Ga2NbSbO8 (Cm)

This crystal was derived from Al2NbSbO8 (Cm; itself made from CoNbO4 by substitution) by replacing Al by Ga.

Method
r2SCAN: meta-GGA DFT, gave the structure
PBE0: hybrid DFT, at the r2SCAN geometry
PBEsol: plane-wave DFT, relaxed for itself

Computing times, on virtual CPUs of a shared Intel Xeon (Granite Rapids) server
Method | k-points | One run
r2SCAN | 7×7×4 | 2.2 min on 2 CPUs
PBEsol | 7×7×4 | 2.4 min on 1 CPU
r2SCAN+D3(BJ) | 7×7×4 | 2.4 min on 1 CPU
PBE0 | 4×4×2 | 5.1 min on 1 CPU
One run is the wall time to compute the 12-atom cell from scratch, at fixed geometry with those k-points, plus any analysis of its bands, orbitals and charges, which differs between methods.

Structure
The crystal is monoclinic (Cm). Its primitive cell in POSCAR format:
Ga2NbSbO8
1.0
6.1903 -1.9148 0.0373
6.1903 1.9148 0.0373
-1.9942 0 6.2691
O Ga Nb Sb
8 2 1 1
Direct
0.943 0.943 0.1257
0.0593 0.0593 0.8806
0.7422 0.7422 0.8579
0.1286 0.1286 0.5129
0.6378 0.6378 0.1983
0.8651 0.8651 0.4892
0.2603 0.2603 0.1593
0.3608 0.3608 0.7935
0.8043 0.8043 0.1903
0.1965 0.1965 0.799
0.8958 0.8958 0.7731
0.1063 0.1063 0.2202

Nb has 6 O at 1.79 to 2.22 Å; Ga has 6 O at 1.82 to 2.26 Å; Sb has 6 O at 1.86 to 2.13 Å.

Stability
At 0 K, r2SCAN finds no imaginary vibration at the zone centre.

Properties
Property | r2SCAN | PBE0 | PBEsol
Band gap (eV) | 3.27 | 5.12 | 2.47
Formation energy (eV/atom) | −2.111 | n/a | −1.965
Volume per atom (Å³) | 12.41 | n/a | 12.47
Mean static permittivity | 14.4 | n/a | 15.6
Bulk modulus (GPa) | n/a | n/a | 172
Harmonic-mean electron mass (m_e) | 0.447 | n/a | 0.439

In r2SCAN the gap is indirect; the valence edge is mainly O p; the conduction edge is mainly Sb s, O s and O p.